Hexagonal NbRe3S2Se6 from first principles

This crystal was built from TaW3S2Se6 (P-6m2; itself made from WSe2 by substitution) by replacing Ta by Nb, then replacing W by Re.

Method
Structure relaxed by rev-vdW-DF2 in the program VASP.

Computing times, on virtual CPUs of a shared Intel Xeon server
Method | k-points | One run
rev-vdW-DF2 (VASP) | 12×12×2 | 4.3 min on 16 CPUs
One run is the wall time to compute the 12-atom cell from scratch, at fixed geometry with those k-points, plus any analysis of its bands, orbitals and charges, which differs between methods.

A machine-learned potential finds that this structure, once disturbed, distorts and gains at least 47 meV per atom. The formation energy's elemental references include the S8 molecule. The density of states is a broadened average over interpolated bands, and can be 20% or more from the value at the Fermi level itself. The spins were started parallel, and another order may lie lower.

Properties
Property | rev-vdW-DF2
Formation energy (eV/atom) | −0.352
Spin moment per atom (μB) | 0.05
Volume per atom (Å³) | 19.98
Density of states within 0.4 eV of E_F (states/eV per atom) | 0.85

It has no band gap in rev-vdW-DF2, and the states at the Fermi level are mainly Re d. The hybrid HSE06+D3(BJ) in the program VASP has no result, as it failed a test of convergence.

Structure
The crystal is hexagonal (P-6m2). Its primitive cell in POSCAR format:
NbRe3S2Se6
1.0
3.3317 0 0
-1.6659 2.8854 0
0 0 24.9418
S Se Nb Re
2 6 1 3
Direct
0.6667 0.3333 0.8116
0.6667 0.3333 0.1884
0.3333 0.6667 0.0692
0.3333 0.6667 0.9308
0.6667 0.3333 0.687
0.3333 0.6667 0.5663
0.6667 0.3333 0.313
0.3333 0.6667 0.4337
0.6667 0.3333 0
0.3333 0.6667 0.7541
0.6667 0.3333 0.5
0.3333 0.6667 0.2459